Relaxed structures: InGaAlP3

Films of InGaAlP3 with (110) faces were cut to different thicknesses. Each has the bulk's composition, and bare surfaces. Indices refer to the conventional cell of the ordered crystal (Cmc21). The in-plane lattice was held at the bulk's, and all atoms relaxed.

InGaAlP3 (Cmc21), relaxed in HSE06:
{"group": "Cmc2_1", "cell": {"a": 3.953, "b": 20.573, "c": 6.509}, "sites": [["Al", "4a", 0, 0.2216, 0.0007], ["Ga", "4a", 0, 0.4437, 0.499], ["In", "4a", 0, 0.1119, 0.4986], ["P", "4a", 0, 0.1116, 0.107], ["P", "4a", 0, 0.2287, 0.6338], ["P", "4a", 0, 0.4501, 0.1359]]}

InGaAlP3 (Cmc21), relaxed in PBEsol:
{"group": "Cmc2_1", "cell": {"a": 3.94, "b": 20.49, "c": 6.49}, "sites": [["Al", "4a", 0, 0.2216, 0.0003], ["Ga", "4a", 0, 0.4438, 0.4993], ["In", "4a", 0, 0.1118, 0.4983], ["P", "4a", 0, 0.1113, 0.1068], ["P", "4a", 0, 0.2287, 0.6335], ["P", "4a", 0, 0.4502, 0.1368]]}

InGaAlP3 (Cmc21), relaxed in r2SCAN:
{"group": "Cmc2_1", "cell": {"a": 3.949, "b": 20.563, "c": 6.513}, "sites": [["Al", "4a", 0, 0.2216, 0.4997], ["Ga", "4a", 0, 0.4438, 0.0009], ["In", "4a", 0, 0.1118, 0.0017], ["P", "4a", 0, 0.1115, 0.3935], ["P", "4a", 0, 0.2287, 0.8662], ["P", "4a", 0, 0.4505, 0.363]]}

InGaAlP3 (Cmc21), relaxed in r2SCAN+D3(BJ):
{"group": "Cmc2_1", "cell": {"a": 3.931, "b": 20.47, "c": 6.486}, "sites": [["Al", "4a", 0, 0.2216, 0.0003], ["Ga", "4a", 0, 0.4438, 0.4991], ["In", "4a", 0, 0.1118, 0.4981], ["P", "4a", 0, 0.1115, 0.1064], ["P", "4a", 0, 0.2288, 0.634], ["P", "4a", 0, 0.4505, 0.1371]]}

The (110) surface of InGaAlP3 (Cmc21), 3.9 Å film, relaxed in HSE06:
12
Lattice="6.5081 0 0 0 10.4725 0 0 0 16.0093" pbc="T T F"
P 4.028 2.275 6.397
P 0.989 4.556 6.799
In 6.366 2.374 7.23
P 4.333 9.028 7.431
Ga 3.143 0.514 7.571
Al 3.107 4.04 7.568
Al 6.361 5.686 8.441
Ga 6.397 9.212 8.438
P 1.079 0.698 8.578
In 3.112 7.352 8.78
P 4.243 5.17 9.211
P 0.774 7.451 9.612

The (110) surface of InGaAlP3 (Cmc21), 3.9 Å film, relaxed in PBEsol:
12
Lattice="6.4915 0 0 0 10.4319 0 0 0 16.0093" pbc="T T F"
P 4.019 2.269 6.403
P 0.984 4.538 6.768
In 6.352 2.363 7.254
P 4.328 8.995 7.4
Ga 3.134 0.515 7.581
Al 3.091 4.027 7.588
Al 6.337 5.661 8.421
Ga 6.38 9.173 8.428
P 1.082 0.693 8.609
In 3.107 7.325 8.755
P 4.23 5.15 9.242
P 0.773 7.42 9.607

The (110) surface of InGaAlP3 (Cmc21), 3.9 Å film, relaxed in r2SCAN:
12
Lattice="6.5163 0 0 0 10.4619 0 0 0 16.0093" pbc="T T F"
P 4.028 2.271 6.396
P 0.989 4.557 6.803
In 6.373 2.369 7.219
P 4.343 9.028 7.451
Ga 3.152 0.516 7.57
Al 3.107 4.037 7.563
Al 6.366 5.679 8.446
Ga 6.41 9.2 8.439
P 1.085 0.688 8.559
In 3.115 7.347 8.79
P 4.248 5.16 9.206
P 0.77 7.445 9.613

The (110) surface of InGaAlP3 (Cmc21), 3.9 Å film, relaxed in r2SCAN+D3(BJ):
12
Lattice="6.4868 0 0 0 10.4245 0 0 0 16.0093" pbc="T T F"
P 4.008 2.261 6.381
P 0.983 4.558 6.79
In 6.347 2.367 7.213
P 4.325 8.985 7.438
Ga 3.137 0.512 7.566
Al 3.093 4.024 7.557
Ga 6.381 9.17 8.443
Al 6.337 5.658 8.452
P 1.081 0.696 8.572
In 3.103 7.315 8.796
P 4.227 5.124 9.219
P 0.764 7.42 9.629

The (110) surface of InGaAlP3 (Cmc21), 7.7 Å film, relaxed in HSE06:
24
Lattice="6.5081 0 0 0 10.4725 0 0 0 19.8778" pbc="T T F"
P 3.92 2.177 6.316
In 6.291 2.516 6.948
P 0.926 4.726 6.861
Al 3.052 4.018 7.387
P 4.15 9.009 7.48
Ga 3.391 0.69 8.088
P 0.967 0.648 8.174
Ga 6.278 9.139 8.263
Al 0.12 5.251 9.005
P 4.211 5.123 9.095
In 3.344 7.54 9.358
P 0.772 7.487 9.572
P 4.026 1.492 10.306
In 0.09 1.439 10.519
P 0.957 3.857 10.782
Al 3.374 3.729 10.873
Ga 3.024 10.313 11.615
P 4.221 8.331 11.703
Ga 0.137 8.289 11.79
P 0.896 10.443 12.398
Al 6.306 4.962 12.49
In 3.037 6.463 12.929
P 4.18 4.253 13.017
P 0.666 6.802 13.562

The (110) surface of InGaAlP3 (Cmc21), 7.7 Å film, relaxed in PBEsol:
24
Lattice="6.4915 0 0 0 10.4319 0 0 0 19.8778" pbc="T T F"
P 3.905 2.152 6.327
P 0.917 4.722 6.848
In 6.265 2.515 6.988
Al 3.03 3.987 7.416
P 4.137 8.974 7.481
Ga 3.392 0.687 8.111
P 0.979 0.64 8.174
Ga 6.256 9.11 8.281
Al 0.125 5.225 9.003
P 4.205 5.11 9.103
In 3.34 7.521 9.374
P 0.775 7.459 9.571
P 4.02 1.486 10.307
In 0.095 1.424 10.504
P 0.959 3.834 10.775
Al 3.371 3.719 10.875
Ga 3.01 10.267 11.597
P 4.225 8.305 11.704
Ga 0.146 8.258 11.767
P 0.891 10.402 12.397
Al 6.276 4.957 12.462
In 3.019 6.429 12.89
P 4.162 4.223 13.03
P 0.659 6.792 13.551

The (110) surface of InGaAlP3 (Cmc21), 7.7 Å film, relaxed in r2SCAN:
24
Lattice="6.5163 0 0 0 10.4619 0 0 0 19.8778" pbc="T T F"
P 3.923 2.175 6.322
In 6.3 2.512 6.945
P 0.927 4.726 6.865
Al 3.057 4.025 7.38
P 4.163 9.005 7.49
Ga 3.392 0.69 8.089
P 0.974 0.636 8.161
Ga 6.289 9.129 8.265
Al 0.114 5.249 9.007
P 4.215 5.119 9.094
In 3.346 7.538 9.369
P 0.769 7.484 9.574
P 4.027 1.487 10.304
In 0.088 1.432 10.508
P 0.957 3.852 10.783
Al 3.372 3.722 10.871
Ga 3.03 10.304 11.612
P 4.233 8.335 11.717
Ga 0.134 8.28 11.789
P 0.905 10.427 12.388
Al 6.315 4.945 12.498
In 3.042 6.458 12.933
P 4.185 4.244 13.013
P 0.665 6.795 13.555

The (110) surface of InGaAlP3 (Cmc21), 7.7 Å film, relaxed in r2SCAN+D3(BJ):
24
Lattice="6.4868 0 0 0 10.4245 0 0 0 19.8778" pbc="T T F"
P 3.902 2.17 6.324
P 0.92 4.729 6.865
In 6.273 2.513 6.951
Al 3.042 4.018 7.384
P 4.14 8.964 7.481
Ga 3.379 0.684 8.087
P 0.97 0.636 8.164
Ga 6.259 9.094 8.263
Al 0.117 5.235 9.009
P 4.198 5.101 9.101
In 3.333 7.514 9.371
P 0.766 7.462 9.581
P 4.01 1.476 10.296
In 0.089 1.425 10.507
P 0.954 3.838 10.777
Al 3.36 3.703 10.868
Ga 3.016 10.269 11.615
P 4.214 8.303 11.714
Ga 0.135 8.254 11.791
P 0.897 10.399 12.397
Al 6.285 4.92 12.494
In 3.03 6.425 12.927
P 4.163 4.209 13.013
P 0.659 6.768 13.554

The (110) surface of InGaAlP3 (Cmc21), 11.6 Å film, relaxed in HSE06:
36
Lattice="6.5081 0 0 0 10.4725 0 0 0 23.7463" pbc="T T F"
P 3.886 2.178 6.324
In 6.263 2.529 6.906
P 0.903 4.732 6.889
Al 3.031 4.021 7.394
P 4.113 9.02 7.459
P 0.946 0.645 8.109
Ga 3.372 0.694 8.113
Ga 6.236 9.147 8.242
Al 0.08 5.25 9.031
P 4.181 5.145 9.098
In 3.31 7.565 9.353
P 0.748 7.484 9.535
P 4 1.496 10.318
In 0.057 1.518 10.391
Al 3.328 3.726 10.82
P 0.934 3.886 10.806
P 4.185 8.336 11.631
Ga 0.051 8.215 11.706
Ga 3.305 0.018 12.04
P 0.931 10.369 12.115
P 4.188 4.346 12.94
Al 0.074 4.507 12.926
P 0.746 6.737 13.428
In 3.311 6.715 13.356
P 4.002 0.749 14.211
In 0.056 0.668 14.394
P 0.927 3.087 14.648
Al 3.334 2.983 14.715
Ga 2.982 9.559 15.504
Ga 0.118 7.539 15.633
P 4.2 7.588 15.637
P 0.859 9.685 16.287
Al 6.285 4.212 16.352
In 3.009 5.704 16.84
P 4.157 3.501 16.858
P 0.632 6.055 17.422

The (110) surface of InGaAlP3 (Cmc21), 11.6 Å film, relaxed in PBEsol:
36
Lattice="6.4915 0 0 0 10.4319 0 0 0 23.7463" pbc="T T F"
P 3.869 2.152 6.344
P 0.89 4.733 6.882
In 6.236 2.53 6.953
Al 3.006 3.992 7.425
P 4.1 8.988 7.468
P 0.957 0.638 8.115
Ga 3.371 0.691 8.144
Ga 6.213 9.118 8.269
Al 0.08 5.229 9.033
P 4.171 5.134 9.108
In 3.303 7.543 9.368
P 0.75 7.458 9.544
P 3.993 1.487 10.329
In 0.06 1.505 10.388
Al 3.323 3.716 10.826
P 0.935 3.868 10.802
P 4.184 8.307 11.634
Ga 0.056 8.185 11.704
Ga 3.302 0.016 12.042
P 0.938 10.326 12.112
P 4.18 4.333 12.944
Al 0.077 4.485 12.921
P 0.748 6.714 13.417
In 3.306 6.696 13.359
P 3.995 0.743 14.202
In 0.057 0.658 14.379
P 0.925 3.067 14.638
Al 3.326 2.972 14.713
Ga 2.967 9.515 15.477
Ga 0.125 7.51 15.602
P 4.203 7.563 15.631
Al 6.251 4.209 16.321
P 0.854 9.645 16.279
In 2.991 5.671 16.793
P 4.136 3.468 16.865
P 0.623 6.049 17.403

The (110) surface of InGaAlP3 (Cmc21), 11.6 Å film, relaxed in r2SCAN:
36
Lattice="6.5163 0 0 0 10.4619 0 0 0 23.7463" pbc="T T F"
P 3.891 2.174 6.332
In 6.273 2.523 6.905
P 0.904 4.73 6.892
Al 3.036 4.027 7.388
P 4.128 9.017 7.47
P 0.954 0.632 8.102
Ga 3.374 0.694 8.118
Ga 6.246 9.136 8.249
Al 0.075 5.248 9.033
P 4.185 5.14 9.097
In 3.312 7.56 9.36
P 0.746 7.479 9.539
P 4.001 1.492 10.321
In 0.054 1.511 10.385
Al 3.327 3.723 10.82
P 0.934 3.883 10.807
P 4.196 8.333 11.637
Ga 0.049 8.208 11.707
Ga 3.308 0.016 12.039
P 0.938 10.353 12.109
P 4.192 4.342 12.939
Al 0.069 4.501 12.926
P 0.743 6.733 13.426
In 3.312 6.714 13.361
P 4.005 0.746 14.207
In 0.053 0.664 14.386
P 0.927 3.085 14.649
Al 3.333 2.977 14.713
Ga 2.988 9.55 15.497
Ga 0.116 7.531 15.628
P 4.212 7.592 15.644
P 0.87 9.669 16.276
Al 6.294 4.198 16.359
In 3.015 5.702 16.841
P 4.162 3.494 16.854
P 0.632 6.05 17.414

The (110) surface of InGaAlP3 (Cmc21), 11.6 Å film, relaxed in r2SCAN+D3(BJ):
36
Lattice="6.4868 0 0 0 10.4245 0 0 0 23.7463" pbc="T T F"
P 3.869 2.166 6.342
In 6.246 2.521 6.919
P 0.897 4.729 6.899
Al 3.022 4.017 7.399
P 4.105 8.979 7.471
P 0.95 0.633 8.117
Ga 3.36 0.689 8.128
Ga 6.216 9.103 8.258
Al 0.077 5.231 9.041
P 4.168 5.121 9.109
In 3.298 7.534 9.367
P 0.743 7.454 9.55
P 3.983 1.484 10.323
In 0.055 1.508 10.393
Al 3.314 3.708 10.824
P 0.931 3.871 10.81
P 4.178 8.303 11.636
Ga 0.051 8.18 11.71
Ga 3.294 0.016 12.037
P 0.935 10.317 12.111
P 4.175 4.324 12.936
Al 0.07 4.487 12.922
P 0.739 6.711 13.423
In 3.298 6.688 13.353
P 3.987 0.741 14.196
In 0.054 0.662 14.379
P 0.924 3.074 14.637
Al 3.321 2.964 14.705
Ga 2.972 9.516 15.488
Ga 0.117 7.506 15.618
P 4.193 7.562 15.629
Al 6.265 4.178 16.348
P 0.862 9.641 16.275
P 4.141 3.466 16.848
In 3.003 5.675 16.827
P 0.626 6.029 17.404
